Relaxed structures: Be2HgZnTe4

In Be2HgZnTe4, every Te atom was replaced by S or Se. Each began in the structure of Be2HgZnTe4, and the atoms and the lattice relaxed within its symmetry.

Be2HgZnTe4 (P3m1), relaxed in PBEsol:
{"group": "P3m1", "cell": {"a": 4.172, "c": 13.998}, "sites": [["Be", "1a", 0, 0, 0.2645], ["Be", "1c", "2/3", "1/3", 0.4934], ["Hg", "1c", "2/3", "1/3", 0.0164], ["Te", "1a", 0, 0, 0.4393], ["Te", "1a", 0, 0, 0.9212], ["Te", "1c", "2/3", "1/3", 0.2124], ["Te", "1c", "2/3", "1/3", 0.6668], ["Zn", "1a", 0, 0, 0.7359]]}

Be2HgZnS4 (P3m1), relaxed in PBEsol:
{"group": "P3m1", "cell": {"a": 3.645, "c": 12.424}, "sites": [["Be", "1a", 0, 0, 0.2712], ["Be", "1c", "2/3", "1/3", 0.4922], ["Hg", "1c", "2/3", "1/3", 0.0226], ["S", "1a", 0, 0, 0.4394], ["S", "1a", 0, 0, 0.9141], ["S", "1c", "2/3", "1/3", 0.2199], ["S", "1c", "2/3", "1/3", 0.6593], ["Zn", "1a", 0, 0, 0.7312]]}

Be2HgZnS4 (P3m1), relaxed in r2SCAN:
{"group": "P3m1", "cell": {"a": 3.671, "c": 12.519}, "sites": [["Be", "1a", 0, 0, 0.272], ["Be", "1c", "2/3", "1/3", 0.4932], ["Hg", "1c", "2/3", "1/3", 0.0222], ["S", "1a", 0, 0, 0.4393], ["S", "1a", 0, 0, 0.9133], ["S", "1c", "2/3", "1/3", 0.2196], ["S", "1c", "2/3", "1/3", 0.6594], ["Zn", "1a", 0, 0, 0.731]]}

Be2HgZnSe4 (P3m1), relaxed in PBEsol:
{"group": "P3m1", "cell": {"a": 3.849, "c": 13.045}, "sites": [["Be", "1a", 0, 0, 0.2689], ["Be", "1c", "2/3", "1/3", 0.4925], ["Hg", "1c", "2/3", "1/3", 0.0204], ["Se", "1a", 0, 0, 0.4395], ["Se", "1a", 0, 0, 0.9167], ["Se", "1c", "2/3", "1/3", 0.2177], ["Se", "1c", "2/3", "1/3", 0.6618], ["Zn", "1a", 0, 0, 0.7326]]}

Be2HgZnSe4 (P3m1), relaxed in r2SCAN:
{"group": "P3m1", "cell": {"a": 3.874, "c": 13.143}, "sites": [["Be", "1a", 0, 0, 0.2695], ["Be", "1c", "2/3", "1/3", 0.4935], ["Hg", "1c", "2/3", "1/3", 0.02], ["Se", "1a", 0, 0, 0.4393], ["Se", "1a", 0, 0, 0.9159], ["Se", "1c", "2/3", "1/3", 0.2173], ["Se", "1c", "2/3", "1/3", 0.662], ["Zn", "1a", 0, 0, 0.7325]]}
